Crystal record: V5MoRu4 (P4/mmm)

This crystal was modelled from V5CrRu4 (P4/mmm) by replacing Cr by Mo.

Method
We optimised the atoms and lattice with plane-wave r2SCAN in our DFT code, keeping the symmetry. For comparison we relaxed it with PBEsol (our DFT code), the machine-learned potential MACE-MPA-0 and optPBE-vdW (VASP).

Computing times, on virtual CPUs of a shared AMD EPYC server
Method | k-points | One run
r2SCAN (our DFT code) | 10×10×2 | 58 s on 1 CPU
PBEsol (our DFT code) | 10×10×2 | 55 s on 1 CPU
optPBE-vdW (VASP) | 10×10×2 | not given
r2SCAN+rVV10 (our DFT code) | 10×10×2 | 42 s on 1 CPU
MACE-MPA-0 | n/a | under 1 s on 1 CPU
One run is the wall time to compute the 10-atom cell from scratch, at fixed geometry with those k-points, plus any analysis of its bands, orbitals and charges, which differs between methods.

optPBE-vdW is a nonlocal van der Waals functional whose exchange was fitted to molecular dimers. The density of states is a broadened average over interpolated bands, and can be 20% or more from the value at the Fermi level itself.

Structure
data_V5MoRu4
_symmetry_space_group_name_H-M 'P4/mmm'
_symmetry_Int_Tables_number 123
_cell_length_a 3.001
_cell_length_b 3.001
_cell_length_c 15.01
_cell_angle_alpha 90
_cell_angle_beta 90
_cell_angle_gamma 90
loop_
_atom_site_label
_atom_site_fract_x
_atom_site_fract_y
_atom_site_fract_z
V1 0 0 0
V2 0 0 0.199
V3 0 0 0.4009
Mo1 0.5 0.5 0.5
Ru1 0.5 0.5 0.0983
Ru2 0.5 0.5 0.2964

Stability
At 0 K, PBEsol finds no imaginary vibration at the zone centre.

Properties
Property | r2SCAN | PBEsol | MACE-MPA-0 | optPBE-vdW
Formation energy (eV/atom) | −0.291 | −0.233 | −0.244 | −0.241
Volume per atom (Å³) | 13.51 | 13.29 | 13.83 | 13.83
Bulk modulus (GPa) | 264 | 269 | 237 | n/a
Density of states at E_F (states/eV per atom) | 1.15 | 1.19 | n/a | 1.32
Shear modulus (GPa) | 104 | 105 | 78 | n/a
Debye temperature from elasticity (K) | 470 | 470 | 409 | n/a
Highest phonon at Γ (cm⁻¹) | n/a | 302 | 300 | n/a

It has no band gap in r2SCAN, and the states at the Fermi level are mainly V d and Ru d.